Crystal record: In2Sb7 (P-31m)

In2Sb7 was modelled from In2Sn7 (P-31m) by replacing Sn by Sb.

Method
r2SCAN: meta-GGA DFT (VASP), gave the structure
PBEsol: plane-wave DFT (VASP), relaxed for itself
MACE-MPA-0: machine-learned potential, relaxed for itself
vdW-DF2: plane-wave DFT (VASP), relaxed for itself

Computing times, on virtual CPUs of a shared Intel Xeon server
Method | k-points | One run
r2SCAN (VASP) | 7×7×4 | not given
r2SCAN (GPAW) | 7×7×4 | 24 min on 8 CPUs
PBEsol (VASP) | 7×7×4 | not given
vdW-DF2 (VASP) | 7×7×4 | not given
rSCAN (VASP) | 7×7×4 | not given
HSE06 (VASP) | 6×6×4 | not given
MACE-MPA-0 | n/a | under 1 s on 1 CPU
One run is the wall time to compute the 9-atom cell from scratch, at fixed geometry with those k-points, plus any analysis of its bands, orbitals and charges, which differs between methods. HSE06 (VASP) takes its exact exchange from every second k-point along each axis.

A machine-learned potential finds that this structure, once disturbed, distorts and gains at least 167 meV per atom. vdW-DF2 is the second nonlocal van der Waals functional, made for molecules. The density of states is a broadened average over interpolated bands, and can be 20% or more from the value at the Fermi level itself.

Structure
data_In2Sb7
_symmetry_space_group_name_H-M 'P-31m'
_symmetry_Int_Tables_number 162
_cell_length_a 6.209
_cell_length_b 6.209
_cell_length_c 8.651
_cell_angle_alpha 90
_cell_angle_beta 90
_cell_angle_gamma 120
loop_
_atom_site_label
_atom_site_fract_x
_atom_site_fract_y
_atom_site_fract_z
In1 0.3333 0.6667 0
Sb1 0 0 0
Sb2 0 0.269 0.3093

Properties
Property | Method and value
Formation energy (eV/atom) | r2SCAN gives 0.261, PBEsol gives 0.181, MACE-MPA-0 gives 0.184, vdW-DF2 gives 0.210
Volume per atom (Å³) | r2SCAN gives 32.09, PBEsol gives 26.57, MACE-MPA-0 gives 29.22, vdW-DF2 gives 38.47
Density of states at E_F (states/eV per atom) | r2SCAN gives 0.33, PBEsol gives 0.56, vdW-DF2 gives 0.44

It has no band gap in r2SCAN, and the states at the Fermi level are mainly Sb p. It has none in HSE06 either. With 9×9×5 k-points in place of 7×7×4, r2SCAN gives a density of states at E_F of 0.29 states/eV per atom.

Stability
At 0 K, MACE-MPA-0 finds it unstable, with imaginary vibration at the zone centre (down to 25i cm⁻¹). In r2SCAN it is unstable against its elements.